Relaxed structures: NiSnF6

Hydrostatic pressure was applied to NiSnF6. The atoms and the lattice relaxed at each pressure.

NiSnF6 (R-3), spin-polarized, relaxed in MS-PBEl (VASP):
{"group": "R-3", "cell": {"a": 5.326, "c": 13.906}, "sites": [["F", "18f", 0.0021, 0.6082, 0.2493], ["Ni", "3a", 0, 0, 0], ["Sn", "3b", 0, 0, 0.5]]}

NiSnF6 (R-3), spin-polarized, relaxed in HSEsol (our DFT code):
{"group": "R-3", "cell": {"a": 5.174, "c": 13.668}, "sites": [["F", "18f", 0.0019, 0.6158, 0.2493], ["Ni", "3a", 0, 0, 0], ["Sn", "3b", 0, 0, 0.5]]}

NiSnF6 (R-3), spin-polarized, relaxed in PBEsol+U (SIESTA):
{"group": "R-3", "cell": {"a": 5.006, "c": 13.953}, "sites": [["F", "18f", 0.0011, 0.3468, 0.75], ["Ni", "3a", 0, 0, 0], ["Sn", "3b", 0, 0, 0.5]]}

NiSnF6 (R-3), at 2.5 GPa, spin-polarized, relaxed in HSE06 (our DFT code):
{"group": "R-3", "cell": {"a": 5.031, "c": 13.833}, "sites": [["F", "18f", 0.0022, 0.3632, 0.2491], ["Ni", "3a", 0, 0, 0], ["Sn", "3b", 0, 0, 0.5]]}

NiSnF6 (R-3), at 2.5 GPa, spin-polarized, relaxed in PBEsol (our DFT code):
{"group": "R-3", "cell": {"a": 4.931, "c": 13.787}, "sites": [["F", "18f", 0.0018, 0.3484, 0.7501], ["Ni", "3a", 0, 0, 0], ["Sn", "3b", 0, 0, 0.5]]}

NiSnF6 (R-3), at 2.5 GPa, spin-polarized, relaxed in r2SCAN (our DFT code):
{"group": "R-3", "cell": {"a": 4.911, "c": 13.838}, "sites": [["F", "18f", 0.0003, 0.3468, 0.2494], ["Ni", "3a", 0, 0, 0], ["Sn", "3b", 0, 0, 0.5]]}

NiSnF6 (R-3), at 2.5 GPa, spin-polarized, relaxed in r2SCAN+rVV10 (our DFT code):
{"group": "R-3", "cell": {"a": 4.85, "c": 13.816}, "sites": [["F", "18f", 0.0001, 0.6606, 0.7505], ["Ni", "3a", 0, 0, 0], ["Sn", "3b", 0, 0, 0.5]]}

NiSnF6 (R-3), at 2.5 GPa, spin-polarized, relaxed in MS-PBEl (VASP):
{"group": "R-3", "cell": {"a": 5.065, "c": 13.959}, "sites": [["F", "18f", 0.0007, 0.3605, 0.2494], ["Ni", "3a", 0, 0, 0], ["Sn", "3b", 0, 0, 0.5]]}

NiSnF6 (R-3), at 2.5 GPa, spin-polarized, relaxed in HSEsol (our DFT code):
{"group": "R-3", "cell": {"a": 4.934, "c": 13.727}, "sites": [["F", "18f", 0.0007, 0.3553, 0.2493], ["Ni", "3a", 0, 0, 0], ["Sn", "3b", 0, 0, 0.5]]}

NiSnF6 (R-3), at 2.5 GPa, spin-polarized, relaxed in PBEsol+U (SIESTA):
{"group": "R-3", "cell": {"a": 4.89, "c": 13.9}, "sites": [["F", "18f", 0.0006, 0.3319, 0.9168], ["Ni", "3a", 0, 0, 0], ["Sn", "3b", 0, 0, 0.5]]}

NiSnF6 (R-3), at 5 GPa, spin-polarized, relaxed in HSE06 (our DFT code):
{"group": "R-3", "cell": {"a": 4.897, "c": 13.825}, "sites": [["F", "18f", 0.0014, 0.6539, 0.2492], ["Ni", "3a", 0, 0, 0], ["Sn", "3b", 0, 0, 0.5]]}

NiSnF6 (R-3), at 5 GPa, spin-polarized, relaxed in PBEsol (our DFT code):
{"group": "R-3", "cell": {"a": 4.83, "c": 13.744}, "sites": [["F", "18f", 0.0017, 0.3309, 0.0833], ["Ni", "3a", 0, 0, 0], ["Sn", "3b", 0, 0, 0.5]]}

NiSnF6 (R-3), at 5 GPa, spin-polarized, relaxed in r2SCAN (our DFT code):
{"group": "R-3", "cell": {"a": 4.82, "c": 13.785}, "sites": [["F", "18f", 0.0003, 0.3367, 0.7504], ["Ni", "3a", 0, 0, 0], ["Sn", "3b", 0, 0, 0.5]]}

NiSnF6 (R-3), at 5 GPa, spin-polarized, relaxed in r2SCAN+rVV10 (our DFT code):
{"group": "R-3", "cell": {"a": 4.78, "c": 13.743}, "sites": [["F", "18f", 0.0006, 0.6685, 0.7503], ["Ni", "3a", 0, 0, 0], ["Sn", "3b", 0, 0, 0.5]]}

NiSnF6 (R-3), at 5 GPa, spin-polarized, relaxed in MS-PBEl (VASP):
{"group": "R-3", "cell": {"a": 4.943, "c": 13.919}, "sites": [["F", "18f", 0, 0.3463, 0.7505], ["Ni", "3a", 0, 0, 0], ["Sn", "3b", 0, 0, 0.5]]}

NiSnF6 (R-3), at 5 GPa, spin-polarized, relaxed in HSEsol (our DFT code):
{"group": "R-3", "cell": {"a": 4.819, "c": 13.704}, "sites": [["F", "18f", 0.0001, 0.6582, 0.7506], ["Ni", "3a", 0, 0, 0], ["Sn", "3b", 0, 0, 0.5]]}

NiSnF6 (R-3), at 5 GPa, spin-polarized, relaxed in PBEsol+U (SIESTA):
{"group": "R-3", "cell": {"a": 4.816, "c": 13.787}, "sites": [["F", "18f", 0.0026, 0.3267, 0.7496], ["Ni", "3a", 0, 0, 0], ["Sn", "3b", 0, 0, 0.5]]}

NiSnF6 (R-3), at 10 GPa, spin-polarized, relaxed in HSE06 (our DFT code):
{"group": "R-3", "cell": {"a": 4.755, "c": 13.704}, "sites": [["F", "18f", 0.0003, 0.6687, 0.2495], ["Ni", "3a", 0, 0, 0], ["Sn", "3b", 0, 0, 0.5]]}

NiSnF6 (R-3), at 10 GPa, spin-polarized, relaxed in PBEsol (our DFT code):
{"group": "R-3", "cell": {"a": 4.717, "c": 13.584}, "sites": [["F", "18f", 0.0034, 0.6777, 0.7497], ["Ni", "3a", 0, 0, 0], ["Sn", "3b", 0, 0, 0.5]]}

NiSnF6 (R-3), at 10 GPa, spin-polarized, relaxed in r2SCAN (our DFT code):
{"group": "R-3", "cell": {"a": 4.715, "c": 13.625}, "sites": [["F", "18f", 0.0011, 0.3258, 0.7501], ["Ni", "3a", 0, 0, 0], ["Sn", "3b", 0, 0, 0.5]]}

NiSnF6 (R-3), at 10 GPa, spin-polarized, relaxed in r2SCAN+rVV10 (our DFT code):
{"group": "R-3", "cell": {"a": 4.691, "c": 13.564}, "sites": [["F", "18f", 0.0014, 0.3229, 0.75], ["Ni", "3a", 0, 0, 0], ["Sn", "3b", 0, 0, 0.5]]}

NiSnF6 (R-3), at 10 GPa, spin-polarized, relaxed in MS-PBEl (VASP):
{"group": "R-3", "cell": {"a": 4.79, "c": 13.802}, "sites": [["F", "18f", 0.0014, 0.3309, 0.7502], ["Ni", "3a", 0, 0, 0], ["Sn", "3b", 0, 0, 0.5]]}

NiSnF6 (R-3), at 10 GPa, spin-polarized, relaxed in HSEsol (our DFT code):
{"group": "R-3", "cell": {"a": 4.695, "c": 13.573}, "sites": [["F", "18f", 0.0011, 0.6723, 0.7503], ["Ni", "3a", 0, 0, 0], ["Sn", "3b", 0, 0, 0.5]]}

NiSnF6 (R-3), at 10 GPa, spin-polarized, relaxed in PBEsol+U (SIESTA):
{"group": "R-3", "cell": {"a": 4.724, "c": 13.591}, "sites": [["F", "18f", 0.0035, 0.6859, 0.7493], ["Ni", "3a", 0, 0, 0], ["Sn", "3b", 0, 0, 0.5]]}
